Orthorhombic SrNiPb2 from first principles

This crystal was built from SrNiGe2 (Cmcm) by replacing Ge by Pb.

The geometry is from r2SCAN (VASP, 500 eV cutoff) under symmetry constraints. Values from PBEsol (VASP) and the machine-learned potential SevenNet-l3i5 follow a separate relaxation.

Computing times, on virtual CPUs of a shared AMD EPYC server
Method | k-points | One run
r2SCAN (VASP) | 9×9×9 | not given
r2SCAN (GPAW) | 9×9×9 | 36 min on 8 CPUs
PBEsol (VASP) | 9×9×9 | not given
TM (VASP) | 9×9×9 | not given
SevenNet-l3i5 | n/a | under 1 s on 1 CPU
One run is the wall time to compute the 8-atom cell from scratch, at fixed geometry with those k-points, plus any analysis of its bands, orbitals and charges, which differs between methods.

The properties listed below are for a state with no moment on Ni. The density of states is a broadened average over interpolated bands, and can be 20% or more from the value at the Fermi level itself.

Orthorhombic, Cmcm (No. 63), with a = 4.789 Å, b = 18.717 Å, c = 4.765 Å
Ni 4c (0, 0.6855, 1/4)
Pb 4c (0, 0.5497, 1/4), 4c (0, 0.2516, 1/4)
Sr 4c (0, 0.1084, 3/4)

At 0 K, SevenNet-l3i5 finds a vibration that is very soft or unstable.

Method | Formation energy (eV/atom) | Volume per atom (Å³) | Density of states at E_F (states/eV per atom)
r2SCAN | −0.346 | 26.70 | 0.58
PBEsol | −0.283 | 26.00 | 0.61
SevenNet-l3i5 | −0.257 | 27.67 | n/a

It has no band gap in r2SCAN, and the states at the Fermi level are mainly Ni d and Pb p.